Relaxed structures: YSc4Pd5

Films of YSc4Pd5 with (101) faces were cut to different thicknesses. Each has the bulk's composition, and bare surfaces. Indices refer to the conventional cell of the ordered crystal (P4/mmm). On the cubic axes of the simpler crystal in which Sc and Y aren't told apart, (101) is of the type {510}. The in-plane lattice was held at the bulk's, and all atoms relaxed.

The (101) surface of YSc4Pd5 (P4/mmm), 6.5 Å film, relaxed in r2SCAN:
20
Lattice="16.8679 0 0 0 3.3505 0 0 0 18.8833" pbc="T T F"
Sc 9.403 0 6.774
Pd 1.476 1.675 6.834
Sc 12.733 0 7.163
Pd 4.369 1.675 7.232
Y 16.266 0 7.764
Pd 7.953 1.675 8.128
Pd 10.936 1.675 8.282
Sc 2.67 0 8.566
Sc 5.81 0 8.775
Pd 14.038 1.675 8.878
Pd 0.828 1.675 10.006
Sc 9.056 0 10.108
Sc 12.196 0 10.317
Pd 3.93 1.675 10.601
Pd 6.913 1.675 10.755
Y 15.468 0 11.119
Sc 2.133 0 11.72
Pd 10.497 1.675 11.651
Pd 13.39 1.675 12.049
Sc 5.464 0 12.109

The (101) surface of YSc4Pd5 (P4/mmm), 6.5 Å film, relaxed in PBEsol:
20
Lattice="16.7061 0 0 0 3.3225 0 0 0 18.8833" pbc="T T F"
Sc 9.328 0 6.79
Pd 1.45 1.661 6.848
Sc 12.615 0 7.195
Pd 4.316 1.661 7.248
Y 16.097 0 7.77
Pd 7.891 1.661 8.143
Pd 10.829 1.661 8.334
Sc 2.637 0 8.56
Sc 5.757 0 8.771
Pd 13.911 1.661 8.914
Pd 0.813 1.661 9.969
Sc 8.966 0 10.112
Sc 12.087 0 10.323
Pd 3.895 1.661 10.549
Pd 6.832 1.661 10.74
Y 15.333 0 11.113
Pd 10.408 1.661 11.636
Sc 2.109 0 11.688
Pd 13.274 1.661 12.035
Sc 5.395 0 12.093

The (101) surface of YSc4Pd5 (P4/mmm), 9.8 Å film, relaxed in r2SCAN:
30
Lattice="16.8679 0 0 0 3.3505 0 0 0 22.1394" pbc="T T F"
Sc 9.349 0 6.701
Pd 1.541 1.675 6.706
Sc 12.709 0 7.179
Pd 4.563 1.675 7.373
Y 16.275 0 7.637
Pd 7.821 1.675 8.075
Pd 10.872 1.675 8.255
Sc 2.673 0 8.459
Pd 14.054 1.675 8.81
Sc 5.816 0 9.039
Pd 0.795 1.675 9.792
Sc 9.05 0 9.88
Sc 12.239 0 10.359
Pd 3.869 1.675 10.425
Y 15.534 0 11.07
Pd 7.1 1.675 11.07
Pd 10.33 1.675 11.715
Sc 1.961 0 11.781
Sc 5.149 0 12.259
Pd 13.404 1.675 12.348
Sc 8.384 0 13.1
Pd 0.145 1.675 13.33
Sc 11.526 0 13.681
Pd 3.327 1.675 13.885
Pd 6.379 1.675 14.064
Y 14.792 0 14.502
Pd 9.636 1.675 14.767
Sc 1.49 0 14.961
Sc 4.85 0 15.438
Pd 12.658 1.675 15.434

The (101) surface of YSc4Pd5 (P4/mmm), 9.8 Å film, relaxed in PBEsol:
30
Lattice="16.7061 0 0 0 3.3225 0 0 0 22.1394" pbc="T T F"
Sc 9.261 0 6.725
Pd 1.531 1.661 6.762
Sc 12.59 0 7.215
Pd 4.524 1.661 7.414
Y 16.119 0 7.665
Pd 7.734 1.661 8.088
Pd 10.763 1.661 8.3
Sc 2.653 0 8.494
Pd 13.92 1.661 8.856
Sc 5.755 0 9.072
Pd 0.777 1.661 9.795
Sc 8.958 0 9.875
Sc 12.125 0 10.363
Pd 3.829 1.661 10.451
Y 15.385 0 11.07
Pd 7.032 1.661 11.07
Pd 10.234 1.661 11.689
Sc 1.938 0 11.776
Sc 5.105 0 12.264
Pd 13.286 1.661 12.344
Sc 8.308 0 13.068
Pd 0.143 1.661 13.283
Sc 11.41 0 13.645
Pd 3.3 1.661 13.84
Pd 6.329 1.661 14.051
Y 14.65 0 14.474
Pd 9.539 1.661 14.726
Sc 1.473 0 14.925
Sc 4.802 0 15.414
Pd 12.532 1.661 15.377

The (101) surface of YSc4Pd5 (P4/mmm), 13.0 Å film, relaxed in r2SCAN:
40
Lattice="16.8679 0 0 0 3.3505 0 0 0 25.3956" pbc="T T F"
Sc 9.32 0 6.691
Pd 1.547 1.675 6.721
Sc 12.661 0 7.167
Pd 4.602 1.675 7.427
Y 16.265 0 7.605
Pd 7.783 1.675 8.072
Pd 10.823 1.675 8.249
Sc 2.697 0 8.465
Pd 14.015 1.675 8.803
Sc 5.818 0 9.115
Pd 0.8 1.675 9.738
Sc 9.025 0 9.868
Sc 12.189 0 10.339
Pd 3.907 1.675 10.475
Y 15.512 0 10.991
Pd 7.074 1.675 11.124
Sc 1.954 0 11.729
Pd 10.306 1.675 11.75
Pd 13.362 1.675 12.258
Sc 5.165 0 12.363
Sc 8.367 0 13.033
Pd 0.17 1.675 13.137
Pd 3.226 1.675 13.645
Sc 11.578 0 13.667
Pd 6.458 1.675 14.272
Y 14.888 0 14.404
Pd 9.625 1.675 14.921
Sc 1.343 0 15.056
Sc 4.507 0 15.527
Pd 12.732 1.675 15.657
Sc 7.714 0 16.281
Pd 16.384 1.675 16.592
Sc 10.835 0 16.93
Pd 2.709 1.675 17.146
Pd 5.749 1.675 17.324
Y 14.135 0 17.79
Pd 8.93 1.675 17.969
Sc 0.871 0 18.228
Sc 4.212 0 18.705
Pd 11.985 1.675 18.675

The (101) surface of YSc4Pd5 (P4/mmm), 13.0 Å film, relaxed in PBEsol:
40
Lattice="16.7061 0 0 0 3.3225 0 0 0 25.3956" pbc="T T F"
Sc 9.228 0 6.737
Pd 1.537 1.661 6.786
Sc 12.541 0 7.22
Pd 4.558 1.661 7.468
Y 16.107 0 7.643
Pd 7.7 1.661 8.107
Pd 10.713 1.661 8.317
Sc 2.675 0 8.508
Pd 13.878 1.661 8.86
Sc 5.754 0 9.149
Pd 0.78 1.661 9.753
Sc 8.933 0 9.892
Sc 12.076 0 10.362
Pd 3.865 1.661 10.51
Y 15.367 0 11.003
Pd 7.001 1.661 11.135
Sc 1.929 0 11.736
Pd 10.217 1.661 11.755
Pd 13.25 1.661 12.272
Sc 5.113 0 12.375
Sc 8.29 0 13.021
Pd 0.152 1.661 13.124
Pd 3.185 1.661 13.641
Sc 11.473 0 13.659
Pd 6.402 1.661 14.261
Y 14.742 0 14.393
Pd 9.538 1.661 14.885
Sc 1.326 0 15.033
Sc 4.469 0 15.504
Pd 12.623 1.661 15.642
Sc 7.648 0 16.247
Pd 16.23 1.661 16.535
Sc 10.727 0 16.887
Pd 2.69 1.661 17.078
Pd 5.702 1.661 17.288
Y 14.001 0 17.753
Pd 8.844 1.661 17.927
Sc 0.861 0 18.176
Pd 11.866 1.661 18.61
Sc 4.174 0 18.659
